Relaxed structures: ZnMg3S3Se

Biaxial strain was applied to ZnMg3S3Se in the (11-20) plane. Positive strain is tensile. Indices refer to the conventional cell of the ordered crystal (R3m). The atoms and the rest of the lattice relaxed, so that the only stress is the imposed one.

ZnMg3S3Se (R3m), relaxed in r2SCAN+D4:
{"group": "R3m", "cell": {"a": 3.984, "c": 39.25}, "sites": [["Mg", "3a", 0, 0, 0.0026], ["Mg", "3a", 0, 0, 0.2529], ["Mg", "3a", 0, 0, 0.4957], ["S", "3a", 0, 0, 0.0648], ["S", "3a", 0, 0, 0.3151], ["S", "3a", 0, 0, 0.8087], ["Se", "3a", 0, 0, 0.5609], ["Zn", "3a", 0, 0, 0.7494]]}

ZnMg3S3Se (R3m), +0.5% biaxial strain in the (11-20) plane, relaxed in r2SCAN:
{"group": "Cm", "cell": {"a": 6.96, "b": 3.982, "c": 13.394, "beta": 99.97}, "sites": [["Mg", "2a", 0.003, 0, 0.0078], ["Mg", "2a", 0.2534, 0, 0.7588], ["Mg", "2a", 0.497, 0, 0.4872], ["S", "2a", 0.0641, 0, 0.1942], ["S", "2a", 0.3087, 0.5, 0.4259], ["S", "2a", 0.3143, 0, 0.9449], ["Se", "2a", 0.06, 0.5, 0.6825], ["Zn", "2a", 0.2495, 0.5, 0.2486]]}

ZnMg3S3Se (R3m), +0.5% biaxial strain in the (11-20) plane, relaxed in PBEsol:
{"group": "Cm", "cell": {"a": 6.933, "b": 3.965, "c": 13.375, "beta": 99.95}, "sites": [["Mg", "2a", 0.0033, 0, 0.0087], ["Mg", "2a", 0.2535, 0, 0.7593], ["Mg", "2a", 0.497, 0, 0.4866], ["S", "2a", 0.0643, 0, 0.1951], ["S", "2a", 0.3085, 0.5, 0.4247], ["S", "2a", 0.3143, 0, 0.9454], ["Se", "2a", 0.0596, 0.5, 0.6818], ["Zn", "2a", 0.2494, 0.5, 0.2483]]}

ZnMg3S3Se (R3m), +0.5% biaxial strain in the (11-20) plane, relaxed in r2SCAN+D4:
{"group": "Cm", "cell": {"a": 6.936, "b": 3.967, "c": 13.351, "beta": 99.97}, "sites": [["Mg", "2a", 0.003, 0, 0.0079], ["Mg", "2a", 0.2534, 0, 0.7589], ["Mg", "2a", 0.4971, 0, 0.4872], ["S", "2a", 0.0641, 0, 0.1942], ["S", "2a", 0.3087, 0.5, 0.4259], ["S", "2a", 0.3142, 0, 0.945], ["Se", "2a", 0.06, 0.5, 0.6824], ["Zn", "2a", 0.2495, 0.5, 0.2485]]}

ZnMg3S3Se (R3m), +1% biaxial strain in the (11-20) plane, relaxed in r2SCAN:
{"group": "Cm", "cell": {"a": 6.995, "b": 3.966, "c": 13.461, "beta": 99.97}, "sites": [["Mg", "2a", 0.0035, 0, 0.008], ["Mg", "2a", 0.2539, 0, 0.7589], ["Mg", "2a", 0.4982, 0, 0.4874], ["S", "2a", 0.0634, 0, 0.1941], ["S", "2a", 0.3087, 0.5, 0.4257], ["S", "2a", 0.3135, 0, 0.9447], ["Se", "2a", 0.0593, 0.5, 0.6824], ["Zn", "2a", 0.2495, 0.5, 0.2489]]}

ZnMg3S3Se (R3m), +1% biaxial strain in the (11-20) plane, relaxed in PBEsol:
{"group": "Cm", "cell": {"a": 6.967, "b": 3.948, "c": 13.442, "beta": 99.95}, "sites": [["Mg", "2a", 0.0038, 0, 0.0089], ["Mg", "2a", 0.254, 0, 0.7594], ["Mg", "2a", 0.4985, 0, 0.4868], ["S", "2a", 0.0636, 0, 0.195], ["S", "2a", 0.3086, 0.5, 0.4245], ["S", "2a", 0.3134, 0, 0.9451], ["Se", "2a", 0.0587, 0.5, 0.6816], ["Zn", "2a", 0.2495, 0.5, 0.2486]]}

ZnMg3S3Se (R3m), +1% biaxial strain in the (11-20) plane, relaxed in r2SCAN+D4:
{"group": "Cm", "cell": {"a": 6.97, "b": 3.951, "c": 13.417, "beta": 99.97}, "sites": [["Mg", "2a", 0.0035, 0, 0.0081], ["Mg", "2a", 0.2539, 0, 0.759], ["Mg", "2a", 0.4983, 0, 0.4874], ["S", "2a", 0.0634, 0, 0.1941], ["S", "2a", 0.3087, 0.5, 0.4256], ["S", "2a", 0.3135, 0, 0.9448], ["Se", "2a", 0.0592, 0.5, 0.6822], ["Zn", "2a", 0.2496, 0.5, 0.2488]]}

ZnMg3S3Se (R3m), +1.5% biaxial strain in the (11-20) plane, relaxed in r2SCAN:
{"group": "Cm", "cell": {"a": 7.03, "b": 3.951, "c": 13.528, "beta": 99.97}, "sites": [["Mg", "2a", 0.004, 0, 0.0082], ["Mg", "2a", 0.2544, 0, 0.759], ["Mg", "2a", 0.4992, 0, 0.4876], ["S", "2a", 0.0629, 0, 0.1939], ["S", "2a", 0.3086, 0.5, 0.4255], ["S", "2a", 0.3129, 0, 0.9445], ["Se", "2a", 0.0586, 0.5, 0.6822], ["Zn", "2a", 0.2495, 0.5, 0.2491]]}

ZnMg3S3Se (R3m), +1.5% biaxial strain in the (11-20) plane, relaxed in PBEsol:
{"group": "Cm", "cell": {"a": 7.002, "b": 3.932, "c": 13.509, "beta": 99.95}, "sites": [["Mg", "2a", 0.0042, 0, 0.0091], ["Mg", "2a", 0.2545, 0, 0.7596], ["Mg", "2a", 0.4997, 0, 0.487], ["S", "2a", 0.063, 0, 0.1948], ["S", "2a", 0.3086, 0.5, 0.4243], ["S", "2a", 0.3127, 0, 0.9449], ["Se", "2a", 0.0579, 0.5, 0.6815], ["Zn", "2a", 0.2495, 0.5, 0.2489]]}

ZnMg3S3Se (R3m), +1.5% biaxial strain in the (11-20) plane, relaxed in r2SCAN+D4:
{"group": "Cm", "cell": {"a": 7.005, "b": 3.936, "c": 13.483, "beta": 99.97}, "sites": [["Mg", "2a", 0.004, 0, 0.0083], ["Mg", "2a", 0.2544, 0, 0.7591], ["Mg", "2a", 0.4994, 0, 0.4876], ["S", "2a", 0.0628, 0, 0.1939], ["S", "2a", 0.3086, 0.5, 0.4254], ["S", "2a", 0.3128, 0, 0.9446], ["Se", "2a", 0.0584, 0.5, 0.6821], ["Zn", "2a", 0.2496, 0.5, 0.249]]}

ZnMg3S3Se (R3m), +1.5% biaxial strain in the (11-20) plane, other dimensions held, relaxed in r2SCAN:
{"group": "Cm", "cell": {"a": 7.03, "b": 3.999, "c": 13.528, "beta": 99.97}, "sites": [["Mg", "2a", 0.0034, 0, 0.0079], ["Mg", "2a", 0.2537, 0, 0.7587], ["Mg", "2a", 0.4975, 0, 0.4873], ["S", "2a", 0.0637, 0, 0.1941], ["S", "2a", 0.3086, 0.5, 0.4257], ["S", "2a", 0.3139, 0, 0.9447], ["Se", "2a", 0.0597, 0.5, 0.6826], ["Zn", "2a", 0.2494, 0.5, 0.249]]}

ZnMg3S3Se (R3m), +1.5% biaxial strain in the (11-20) plane, other dimensions held, relaxed in PBEsol:
{"group": "Cm", "cell": {"a": 7.002, "b": 3.983, "c": 13.509, "beta": 99.95}, "sites": [["Mg", "2a", 0.0036, 0, 0.0088], ["Mg", "2a", 0.2538, 0, 0.7592], ["Mg", "2a", 0.4976, 0, 0.4866], ["S", "2a", 0.064, 0, 0.1951], ["S", "2a", 0.3084, 0.5, 0.4246], ["S", "2a", 0.3139, 0, 0.9451], ["Se", "2a", 0.0593, 0.5, 0.6818], ["Zn", "2a", 0.2494, 0.5, 0.2488]]}

ZnMg3S3Se (R3m), +1.5% biaxial strain in the (11-20) plane, other dimensions held, relaxed in r2SCAN+D4:
{"group": "Cm", "cell": {"a": 7.005, "b": 3.984, "c": 13.483, "beta": 99.97}, "sites": [["Mg", "2a", 0.0034, 0, 0.008], ["Mg", "2a", 0.2537, 0, 0.7588], ["Mg", "2a", 0.4976, 0, 0.4872], ["S", "2a", 0.0637, 0, 0.1941], ["S", "2a", 0.3086, 0.5, 0.4257], ["S", "2a", 0.3139, 0, 0.9448], ["Se", "2a", 0.0596, 0.5, 0.6825], ["Zn", "2a", 0.2495, 0.5, 0.2489]]}
